Relaxed structures: InGaAl2N4

Films of InGaAl2N4 with (010) faces were cut to different thicknesses. Each has the bulk's composition, and bare surfaces. Indices refer to the conventional cell of the ordered crystal (Cm). The in-plane lattice was held at the bulk's, and all atoms relaxed.

InGaAl2N4 (Cm), relaxed in r2SCAN (VASP):
{"group": "Cm", "cell": {"a": 11.885, "b": 3.225, "c": 5.614, "beta": 118.0}, "sites": [["Al", "2a", 0.0025, 0.5, 0.1671], ["Al", "2a", 0.2436, 0, 0.5758], ["Ga", "2a", 0.2538, 0.5, 0.0863], ["In", "2a", 0.4973, 0.5, 0.6663], ["N", "2a", 0.0616, 0, 0.3718], ["N", "2a", 0.0708, 0.5, 0.9305], ["N", "2a", 0.2948, 0.5, 0.4716], ["N", "2a", 0.3157, 0, 0.9706]]}

The (010) surface of InGaAl2N4 (Cm), 4.8 Å film, relaxed in r2SCAN (VASP):
24
Lattice="10.4936 0.0054 0 -0.0208 5.6142 0 0 0 16.2257" pbc="T T F"
N 0.712 0.894 6.359
N 5.998 1.033 6.541
N 3.13 4.572 6.523
In 5.172 4.741 6.481
N 8.588 4.795 6.58
Ga 2.511 0.702 6.695
Al 7.764 0.778 6.735
Al 10.385 4.927 6.693
Al 5.3 1.846 8.113
In 0.036 1.945 8.113
N 3.306 1.879 8.113
N 8.413 1.877 8.113
N 5.963 3.591 8.113
Al 2.616 3.703 8.113
Ga 7.894 3.755 8.113
N 0.687 3.953 8.113
Ga 2.511 0.702 9.531
Al 7.764 0.778 9.491
Al 10.385 4.927 9.532
N 8.588 4.795 9.646
N 5.998 1.033 9.685
N 3.13 4.572 9.703
In 5.172 4.741 9.745
N 0.712 0.894 9.866

The (010) surface of InGaAl2N4 (Cm), 4.8 Å film, relaxed in PBEsol (VASP):
24
Lattice="10.4961 0 0 -0.0237 5.605 0 0 0 16.2257" pbc="T T F"
N 0.716 0.902 6.352
N 5.993 1.034 6.526
N 3.123 4.562 6.51
In 5.163 4.739 6.494
N 8.587 4.772 6.572
Ga 2.509 0.697 6.702
Al 7.764 0.769 6.734
Al 10.389 4.912 6.694
Al 5.302 1.836 8.113
In 0.034 1.932 8.113
N 3.309 1.87 8.113
N 8.416 1.879 8.113
N 5.97 3.587 8.113
Al 2.619 3.694 8.113
Ga 7.899 3.751 8.113
N 0.69 3.935 8.113
Ga 2.509 0.697 9.524
Al 7.764 0.769 9.492
Al 10.389 4.912 9.532
N 5.993 1.034 9.699
N 3.123 4.562 9.716
In 5.163 4.739 9.732
N 8.587 4.772 9.654
N 0.716 0.902 9.873

The (010) surface of InGaAl2N4 (Cm), 6.5 Å film, relaxed in r2SCAN (VASP):
32
Lattice="10.4936 0.0054 0 -0.0208 5.6142 0 0 0 17.8386" pbc="T T F"
N 0.693 0.854 6.349
In 5.16 4.759 6.448
N 3.121 4.626 6.472
N 6.022 1.022 6.556
Ga 2.5 0.745 6.699
N 8.6 4.78 6.69
Al 10.391 4.903 6.779
Al 7.756 0.741 6.874
In 0.012 1.909 8.043
N 3.3 1.919 8.028
Al 5.272 1.885 8.022
Al 2.595 3.733 8.002
N 5.948 3.622 8.052
Ga 7.878 3.711 8.108
N 0.683 3.909 8.136
N 8.395 1.838 8.214
N 3.137 4.642 9.625
Ga 2.641 0.901 9.731
N 5.94 1.105 9.702
N 0.712 0.812 9.786
Al 7.853 0.928 9.837
Al 0.015 4.689 9.817
In 5.249 4.719 9.795
N 8.536 4.729 9.81
Al 2.499 3.545 10.964
N 3.363 1.97 11.149
Al 5.154 2.093 11.06
Ga 7.737 3.554 11.14
N 0.764 3.826 11.282
N 8.378 1.821 11.366
In 10.417 1.955 11.391
N 5.929 3.663 11.49

The (010) surface of InGaAl2N4 (Cm), 6.5 Å film, relaxed in PBEsol (VASP):
32
Lattice="10.4961 0 0 -0.0237 5.605 0 0 0 17.8386" pbc="T T F"
N 0.697 0.864 6.345
N 6.016 1.025 6.535
N 3.111 4.614 6.462
In 5.147 4.757 6.463
Ga 2.498 0.738 6.712
N 8.6 4.758 6.682
Al 10.396 4.889 6.781
Al 7.755 0.733 6.868
In 0.008 1.901 8.046
N 3.302 1.908 8.032
Al 5.274 1.875 8.021
Al 2.597 3.721 8.006
N 5.955 3.617 8.052
Ga 7.882 3.706 8.107
N 0.685 3.894 8.142
N 8.397 1.838 8.21
N 3.137 4.641 9.629
Ga 2.646 0.904 9.731
N 5.944 1.092 9.696
N 0.718 0.815 9.786
Al 7.857 0.919 9.833
Al 0.014 4.678 9.818
In 5.245 4.703 9.793
N 8.538 4.711 9.807
Al 2.495 3.536 10.97
Al 5.16 2.087 11.057
Ga 7.734 3.541 11.127
N 3.364 1.956 11.156
N 0.756 3.827 11.303
N 8.371 1.812 11.377
In 10.407 1.954 11.375
N 5.934 3.666 11.493

The (010) surface of InGaAl2N4 (Cm), 8.1 Å film, relaxed in r2SCAN (VASP):
40
Lattice="10.4936 0.0054 0 -0.0208 5.6142 0 0 0 19.4514" pbc="T T F"
N 0.719 0.862 6.315
In 5.151 4.736 6.44
N 5.997 1.004 6.566
N 3.118 4.605 6.558
N 8.608 4.797 6.634
Ga 2.505 0.728 6.744
Al 10.401 4.915 6.739
Al 7.748 0.749 6.818
In 0.004 1.922 7.998
N 5.958 3.589 8.024
N 3.301 1.906 8.102
Al 5.274 1.856 8.067
Al 2.587 3.722 8.1
Ga 7.886 3.747 8.092
N 0.673 3.921 8.126
N 8.386 1.864 8.152
N 0.711 0.857 9.726
Ga 2.649 0.897 9.726
Al 7.822 0.965 9.726
N 5.897 1.085 9.726
N 3.105 4.588 9.726
Al -0.006 4.735 9.726
In 5.241 4.653 9.726
N 8.516 4.753 9.726
N 3.301 1.906 11.35
N 8.386 1.864 11.3
N 0.673 3.921 11.325
Al 5.274 1.856 11.384
N 5.958 3.589 11.427
Al 2.587 3.722 11.352
Ga 7.886 3.747 11.359
In 0.004 1.922 11.454
Al 7.748 0.749 12.633
Ga 2.505 0.728 12.708
Al 10.401 4.915 12.713
N 8.608 4.797 12.818
N 5.997 1.004 12.886
N 3.118 4.605 12.893
In 5.151 4.736 13.011
N 0.719 0.862 13.136

The (010) surface of InGaAl2N4 (Cm), 8.1 Å film, relaxed in PBEsol (VASP):
40
Lattice="10.4961 0 0 -0.0237 5.605 0 0 0 19.4514" pbc="T T F"
N 0.721 0.874 6.309
N 5.992 1.008 6.547
N 3.107 4.594 6.543
In 5.138 4.736 6.457
N 8.607 4.774 6.626
Al 10.405 4.901 6.738
Ga 2.499 0.724 6.755
Al 7.748 0.741 6.815
In 0.001 1.913 8.001
N 5.965 3.585 8.025
Al 5.276 1.847 8.065
N 3.304 1.896 8.103
Al 2.589 3.712 8.099
Ga 7.89 3.74 8.091
N 0.673 3.906 8.127
N 8.388 1.864 8.15
N 0.719 0.858 9.726
Ga 2.655 0.896 9.726
Al 7.824 0.955 9.726
N 5.898 1.076 9.726
N 3.109 4.584 9.726
In 5.241 4.64 9.726
Al -0.01 4.724 9.726
N 8.515 4.735 9.726
N 3.304 1.896 11.349
N 8.388 1.864 11.301
N 0.673 3.906 11.324
Al 5.276 1.847 11.386
N 5.965 3.585 11.427
Al 2.589 3.712 11.353
Ga 7.89 3.74 11.361
In 0.001 1.913 11.45
Al 7.748 0.741 12.637
Ga 2.499 0.724 12.697
Al 10.405 4.901 12.713
N 8.607 4.774 12.825
N 5.992 1.008 12.904
N 3.107 4.594 12.908
In 5.138 4.736 12.994
N 0.721 0.874 13.142
